Relaxed structures: PbGeSSe

Films of PbGeSSe with (100) faces were cut to different thicknesses. Each has the bulk's composition, and bare surfaces. Indices refer to the conventional cell of the ordered crystal (Pmn21). On the tetragonal axes of the simpler crystal in which Ge and Se aren't told apart, (100) is of the type {100}. The in-plane lattice was held at the bulk's, and all atoms relaxed.

PbGeSSe (Pmn21), relaxed in PBEsol (GPAW):
{"group": "Pmn2_1", "cell": {"a": 4.024, "b": 11.548, "c": 4.111}, "sites": [["Ge", "2a", 0, 0.6288, 0.2797], ["Pb", "2a", 0, 0.1278, 0.2639], ["S", "2a", 0, 0.8552, 0.2464], ["Se", "2a", 0, 0.3817, 0.21]]}

The (100) surface of PbGeSSe (Pmn21), 4.1 Å film, relaxed in PBEsol (GPAW):
8
Lattice="11.5464 0 0 0 4.1105 0 0 0 15.0375" pbc="T T F"
Pb 1.379 1.028 6.398
Se 4.425 1.028 6.625
Ge 7.299 1.028 6.831
S 10.003 1.028 6.927
S 1.543 3.083 8.111
Ge 4.247 3.083 8.207
Se 7.121 3.083 8.413
Pb 10.167 3.083 8.639

The (100) surface of PbGeSSe (Pmn21), 6.1 Å film, relaxed in PBEsol (GPAW):
12
Lattice="11.5464 0 0 0 4.1105 0 0 0 17.075" pbc="T T F"
Pb 1.663 1.028 6.541
S 9.702 1.027 6.595
Se 4.268 1.028 6.699
Ge 7.48 1.027 6.747
S 1.509 3.084 8.537
Ge 4.275 3.084 8.537
Se 7.101 3.083 8.537
Pb 10.133 3.082 8.537
Ge 7.48 1.027 10.328
Se 4.268 1.028 10.376
Pb 1.663 1.028 10.534
S 9.702 1.027 10.48

The (100) surface of PbGeSSe (Pmn21), 8.1 Å film, relaxed in PBEsol (GPAW):
16
Lattice="11.5464 0 0 0 4.1105 0 0 0 19.1125" pbc="T T F"
Pb 0.874 1.028 6.409
Ge 6.96 1.028 6.648
Se 3.727 1.028 6.805
S 9.322 1.028 6.996
S 0.746 3.083 8.142
Se 6.511 3.083 8.228
Ge 3.954 3.083 8.391
Pb 9.605 3.083 8.818
Pb 1.942 1.028 10.294
Ge 7.592 1.028 10.721
Se 5.035 1.028 10.885
S 10.8 1.028 10.97
S 2.224 3.083 12.116
Se 7.82 3.083 12.308
Ge 4.586 3.083 12.464
Pb 10.673 3.083 12.703

The (100) surface of PbGeSSe (Pmn21), 10.2 Å film, relaxed in PBEsol (GPAW):
20
Lattice="11.5464 0 0 0 4.1105 0 0 0 21.1499" pbc="T T F"
Pb 1.673 1.027 6.526
S 9.74 1.028 6.632
Se 4.354 1.022 6.747
Ge 7.445 1.029 6.83
S 1.498 3.083 8.391
Ge 4.335 3.092 8.495
Pb 10.138 3.084 8.473
Se 7.093 3.087 8.555
Pb 1.58 1.024 10.575
Se 4.264 1.017 10.575
Ge 7.359 1.022 10.575
S 9.673 1.027 10.575
Se 7.093 3.087 12.595
Ge 4.335 3.092 12.655
Pb 10.138 3.084 12.677
S 1.498 3.083 12.759
Ge 7.445 1.029 14.32
Se 4.354 1.022 14.403
S 9.74 1.028 14.518
Pb 1.673 1.027 14.623
